Computed properties of HgZn7S6Te2 (P3m1)

The starting structure is that of ZnS (P6_3mc), with 1/4 of the S replaced by Te and 1/8 of the Zn replaced by Hg in one ordered arrangement.

We optimised the atoms and lattice with plane-wave PBEsol in VASP, keeping the symmetry. We then ran LAK (VASP) on the result. For comparison we relaxed it with the machine-learned potential SevenNet-0.

Computing times, on virtual CPUs of a shared server
Method | k-points | One run
PBEsol (VASP) | 10×10×1 | 2.2 min on 4 CPUs
LAK (VASP) | 10×10×1 | 18 min on 8 CPUs
SevenNet-0 | n/a | under 1 s on 1 CPU
One run is the wall time to compute the 16-atom cell from scratch, at fixed geometry with those k-points, plus any analysis of its bands, orbitals and charges, which differs between methods.

Spin-orbit coupling is left out of the properties listed below, though the crystal holds Hg and Te. The formation energy's elemental references include the S8 molecule.

data_HgZn7S6Te2
_symmetry_space_group_name_H-M 'P3m1'
_symmetry_Int_Tables_number 156
_cell_length_a 3.955
_cell_length_b 3.955
_cell_length_c 26.066
_cell_angle_alpha 90
_cell_angle_beta 90
_cell_angle_gamma 120
loop_
_atom_site_label
_atom_site_fract_x
_atom_site_fract_y
_atom_site_fract_z
S1 0 0 0.3476
S2 0 0 0.0897
S3 0.6667 0.3333 0.9528
S4 0.3333 0.6667 0.7217
S5 0 0 0.8374
S6 0 0 0.6056
Zn1 0.6667 0.3333 0.374
Zn2 0.3333 0.6667 0.1158
Zn3 0 0 0.2594
Zn4 0.6667 0.3333 0.8637
Zn5 0.3333 0.6667 0.6323
Zn6 0 0 0.7483
Zn7 0 0 0.5175
Te1 0.6667 0.3333 0.4747
Te2 0.3333 0.6667 0.2166
Hg1 0 0 0.9929

Property | Method and value
Band gap (eV) | PBEsol gives 0.02, LAK gives 0.69
Formation energy (eV/atom) | PBEsol gives −0.569, SevenNet-0 gives −0.588
Volume per atom (Å³) | PBEsol gives 22.07, SevenNet-0 gives 23.27
Bulk modulus (GPa) | SevenNet-0 gives 58

The PBEsol gap is so narrow that the bands may be crossed or inverted. The force field Stillinger-Weber disagrees on the bulk modulus, giving 101 GPa.

At 0 K, SevenNet-0 finds no imaginary vibration in a supercell of 64 atoms.